TiTaNbN3 (C2/c)

TiTaNbN3 was built from TiTaNbN3 (Imm2; itself made from NbN by substitution) by rearranging the Nb and Ta atoms into a pattern of space group C2/c.

Structure relaxed by r2SCAN in the program VASP. Relaxed separately: PBE (GPAW) and the machine-learned potential PET-MAD-S 1.6.

Computing times, on virtual CPUs of a shared server
Method | k-points | One run
r2SCAN (VASP) | 8×7×8 | not given
r2SCAN (GPAW) | 8×7×8 | 31 min on 8 CPUs
PBE (GPAW) | 8×7×8 | 13 min on 8 CPUs
rSCAN (VASP) | 8×7×8 | not given
PET-MAD-S 1.6 | n/a | under 1 s on 1 CPU
One run is the wall time to compute the 12-atom cell from scratch, at fixed geometry with those k-points, plus any analysis of its bands, orbitals and charges, which differs between methods.

The density of states is a broadened average over interpolated bands, and can be 20% or more from the value at the Fermi level itself.

The crystal is monoclinic (C2/c). Its primitive cell in fractional coordinates:
a, b, c = 5.355, 5.322, 5.326 Å; α, β, γ = 80.65°, 120.18°, 108.86°
N 0.9934 0 0.9868
N 0.4934 0.5 0.9868
N 0.1715 0.5171 0.2995
N 0.6279 0.9829 0.2995
N 0.3589 0.0171 0.6742
N 0.8153 0.4829 0.6742
Ti 0.2217 0.75 0.9434
Ti 0.7652 0.25 0.0303
Nb 0.9211 0.75 0.3421
Nb 0.0658 0.25 0.6315
Ta 0.4145 0.25 0.329
Ta 0.5723 0.75 0.6447

At 0 K, PET-MAD-S 1.6 finds it unstable, with imaginary vibration at the zone centre (down to 147i cm⁻¹).

Formation energy (eV/atom): r2SCAN gives −1.421, PBE gives −1.218, PET-MAD-S 1.6 gives −1.418
Volume per atom (Å³): r2SCAN gives 10.35, PBE gives 10.40, PET-MAD-S 1.6 gives 10.30
Density of states within 0.4 eV of E_F (states/eV per atom): r2SCAN gives 0.35, PBE gives 0.41

It has no band gap in r2SCAN, and the states at the Fermi level are mainly Ti d and Nb d. Local-orbital LDA in the program SIESTA disagrees on the formation energy, giving −1.900 eV/atom.

A sample of this composition has been made, with a cell that fits Fm-3m (Zeng et al., 2025).